Crystal record: La3Co5GeO14 (P1)

The starting structure is that of La3Ga5SiO14 (P3), with Ga replaced by Co, and Si replaced by Ge.

Method
VASP relaxed the atoms and the lattice in PBE+U, with PBE PAW potentials (O, Co, Ge_d, La), a 520 eV cutoff, Gaussian smearing of 0.05 eV, U = 3.32 eV on Co d and 3×3×5 k-points along the computed cell's own vectors. r2SCAN was run once at that geometry, with no U, from the same starting spins. The spins are collinear and spin–orbit coupling is left out, so no moment has an orbital part. An atom's moment is the part within a sphere round it, so the atoms' moments needn't add up to the cell's. In a test, such moments on V to Ni lay typically 0.2 to 0.4 μB from measured ordered moments. In a test, a search of spin orders like the one below ended with antiparallel spins for three in four known antiferromagnets, and with parallel ones for seven in eight ferromagnets.

Computing times, on virtual CPUs of a shared Intel Xeon server
Method | k-points | Work | Runs | Total CPU time
PBE+U (VASP) | 3×3×5 | 1 cell of 23 atoms, relaxed | 71 | 77 h
r2SCAN (VASP) | 3×3×5 | 1 cell of 23 atoms, fixed geometry | 1 | 3.4 h
A total includes any relaxation, mostly from another method's geometry, and further runs for band edges, spin states, other properties or references, whose cells and meshes can differ.

The PBE+U formation energy is against the pure elements, each relaxed by the same method but with no U on Co. It includes the fitted corrections of Wang et al. (2021) that the Materials Project uses: −0.687 eV for each O and −1.638 eV for each Co. In a test on known compounds, such values lay typically 0.05 eV per atom from measured enthalpies, and over 0.18 in one case of ten. It doesn't show whether the crystal is stable against other compounds.

Structure
The crystal is triclinic, P1 (No. 1), with a = 5.197 Å, b = 8.184 Å, c = 8.266 Å, α = 119.6°, β = 90.7°, γ = 90.0°. These and the sites are of the conventional cell, and the computed one has 23 atoms.

Element | Site | Position | Spin moment in PBE+U (μB) | Spin moment in r2SCAN (μB)
O | 1a | 0.1920, 0.9984, 0.9994 | 0.00 | 0.00
O | 1a | 0.8155, 0.6587, 0.3304 | −0.22 | −0.25
O | 1a | 0.2898, 0.6291, 0.5034 | −0.02 | −0.03
O | 1a | 0.2906, 0.4987, 0.1245 | −0.02 | −0.02
O | 1a | 0.2841, 0.8844, 0.3762 | −0.08 | −0.10
O | 1a | 0.6698, 0.8038, 0.7948 | 0.08 | 0.08
O | 1a | 0.6673, 0.2034, 0.0126 | 0.09 | 0.09
O | 1a | 0.6714, 0.9826, 0.1885 | 0.08 | 0.09
O | 1a | 0.7851, 0.4209, 0.5376 | 0.06 | 0.07
O | 1a | 0.7711, 0.4664, 0.8937 | 0.14 | 0.17
O | 1a | 0.7694, 0.0995, 0.5756 | 0.18 | 0.20
O | 1a | 0.2458, 0.5594, 0.8091 | 0.15 | 0.17
O | 1a | 0.2266, 0.2011, 0.7538 | 0.04 | 0.03
O | 1a | 0.2647, 0.2666, 0.4509 | 0.19 | 0.22
Co | 1a | 0.4876, 0.3499, 0.9075 | 2.99 | 2.91
Co | 1a | 0.5018, 0.0993, 0.4380 | 2.98 | 2.92
Co | 1a | 0.4872, 0.5445, 0.6446 | 3.00 | 2.92
Co | 1a | 0.0021, 0.3375, 0.6746 | −2.97 | −2.87
Co | 1a | 0.4730, 0.6804, 0.3388 | −2.89 | −2.82
Ge | 1a | 0.5327, 0.9953, 0.9961 | 0.02 | 0.01
La | 1a | 0.0188, 0.3492, 0.2544 | 0.02 | 0.02
La | 1a | 0.0154, 0.7441, 0.0904 | 0.03 | 0.03
La | 1a | 0.0122, 0.9036, 0.6541 | 0.02 | 0.02

Results
Property | Method and value
Net spin moment of the 23-atom cell | PBE+U gives 4.00 μB, r2SCAN gives 4.00 μB
Formation energy | PBE+U gives −2.260 eV/atom
Volume | PBE+U gives 13.28 Å³ per atom

In PBE+U the state given has antiparallel spins that don't cancel, and a gap at the computed k-points. Its spins started with sizes of 4 μB on Co. The crystal was first relaxed from a start with parallel spins, and two other patterns of signs were then tried at that geometry. The lower lay 124 meV per atom of Co below the first state, so it was relaxed in its turn and was taken further. The first had parallel spins, with a net moment of 20.00 μB for this cell. An order that wasn't tried may lie lower. The same was done from low starting moments on Co, which ended 46 meV per atom higher, with up to 2.5 μB on Co. While the symmetry was kept, the lowest of these states had partly filled d levels and no gap. So it was relaxed again with no symmetry, which lets the d orbitals fill otherwise. That lowered it by 23 meV per atom, and gave the structure and values here. The orders weren't compared again. Any distortions of under 0.02 Å were then averaged out. The crystal started in the space group P3 and ended in P1. That change may belong to this one state at 0 K, and need not be seen in a sample.